Relaxed structures: CuGaTe2

In CuGaTe2, one Ga atom in 8 was replaced by Li or As. All runs used one cell of 32 atoms, in which the atoms and the lattice relaxed.

Li substituting for Ga in CuGaTe2 (I-42d), 1 in 8, relaxed in r2SCAN:
{"group": "I-4", "cell": {"a": 8.491, "c": 24.211}, "sites": [["Cu", "4e", 0, 0, 0.2522], ["Cu", "4f", 0, 0.5, 0.5033], ["Cu", "8g", 0.2456, 0.7503, 0.3755], ["Ga", "2a", 0, 0, 0], ["Ga", "2b", 0, 0, 0.5], ["Ga", "2c", 0, 0.5, 0.25], ["Ga", "8g", 0.2441, 0.7557, 0.6261], ["Li", "2d", 0, 0.5, 0.75], ["Te", "8g", 0.0049, 0.7463, 0.936], ["Te", "8g", 0.0049, 0.2435, 0.1876], ["Te", "8g", 0.0061, 0.7397, 0.4395], ["Te", "8g", 0.0079, 0.2434, 0.6861]]}

Li substituting for Ga in CuGaTe2 (I-42d), 1 in 8, relaxed in PBEsol:
{"group": "I-4", "cell": {"a": 8.421, "c": 24.053}, "sites": [["Cu", "4e", 0, 0, 0.252], ["Cu", "4f", 0, 0.5, 0.5033], ["Cu", "8g", 0.2453, 0.7498, 0.3753], ["Ga", "2a", 0, 0, 0], ["Ga", "2b", 0, 0, 0.5], ["Ga", "2c", 0, 0.5, 0.25], ["Ga", "8g", 0.2437, 0.7554, 0.6264], ["Li", "2d", 0, 0.5, 0.75], ["Te", "8g", 0.0065, 0.2417, 0.1877], ["Te", "8g", 0.0068, 0.7447, 0.9358], ["Te", "8g", 0.0074, 0.7382, 0.4394], ["Te", "8g", 0.0099, 0.2435, 0.6868]]}

Li substituting for Ga in CuGaTe2 (I-42d), 1 in 8, relaxed in r2SCAN+D3(BJ):
{"group": "I-4", "cell": {"a": 8.433, "c": 24.07}, "sites": [["Cu", "4e", 0, 0, 0.2521], ["Cu", "4f", 0, 0.5, 0.5033], ["Cu", "8g", 0.2457, 0.7502, 0.3754], ["Ga", "2a", 0, 0, 0], ["Ga", "2b", 0, 0, 0.5], ["Ga", "2c", 0, 0.5, 0.25], ["Ga", "8g", 0.2438, 0.7556, 0.6263], ["Li", "2d", 0, 0.5, 0.75], ["Te", "8g", 0.005, 0.7462, 0.9359], ["Te", "8g", 0.0051, 0.2433, 0.1876], ["Te", "8g", 0.0061, 0.7397, 0.4395], ["Te", "8g", 0.0083, 0.2444, 0.6865]]}

As substituting for Ga in CuGaTe2 (I-42d), 1 in 8, relaxed in r2SCAN:
{"group": "I-4", "cell": {"a": 8.566, "c": 24.13}, "sites": [["As", "2d", 0, 0.5, 0.75], ["Cu", "4e", 0, 0, 0.2494], ["Cu", "4f", 0, 0.5, 0.5025], ["Cu", "8g", 0.246, 0.2528, 0.1237], ["Ga", "2a", 0, 0, 0], ["Ga", "2b", 0, 0, 0.5], ["Ga", "2c", 0, 0.5, 0.25], ["Ga", "8g", 0.2469, 0.2509, 0.3758], ["Te", "8g", 0.0046, 0.2452, 0.1874], ["Te", "8g", 0.005, 0.7463, 0.9368], ["Te", "8g", 0.0053, 0.7415, 0.4394], ["Te", "8g", 0.0071, 0.2316, 0.6837]]}

As substituting for Ga in CuGaTe2 (I-42d), 1 in 8, relaxed in PBEsol:
{"group": "I-4", "cell": {"a": 8.501, "c": 23.965}, "sites": [["As", "2d", 0, 0.5, 0.75], ["Cu", "4e", 0, 0, 0.2489], ["Cu", "4f", 0, 0.5, 0.5024], ["Cu", "8g", 0.2459, 0.2529, 0.1237], ["Ga", "2a", 0, 0, 0], ["Ga", "2b", 0, 0, 0.5], ["Ga", "2c", 0, 0.5, 0.25], ["Ga", "8g", 0.2473, 0.2504, 0.3757], ["Te", "8g", 0.0062, 0.2437, 0.1873], ["Te", "8g", 0.0067, 0.74, 0.4393], ["Te", "8g", 0.0069, 0.7445, 0.9368], ["Te", "8g", 0.009, 0.2301, 0.684]]}

As substituting for Ga in CuGaTe2 (I-42d), 1 in 8, relaxed in r2SCAN+D3(BJ):
{"group": "I-4", "cell": {"a": 8.513, "c": 23.978}, "sites": [["As", "2d", 0, 0.5, 0.75], ["Cu", "4e", 0, 0, 0.2492], ["Cu", "4f", 0, 0.5, 0.5026], ["Cu", "8g", 0.2458, 0.2529, 0.1237], ["Ga", "2a", 0, 0, 0], ["Ga", "2b", 0, 0, 0.5], ["Ga", "2c", 0, 0.5, 0.25], ["Ga", "8g", 0.2469, 0.2508, 0.3758], ["Te", "8g", 0.0047, 0.2451, 0.1874], ["Te", "8g", 0.0051, 0.7462, 0.9367], ["Te", "8g", 0.0054, 0.7412, 0.4395], ["Te", "8g", 0.0074, 0.2313, 0.6837]]}
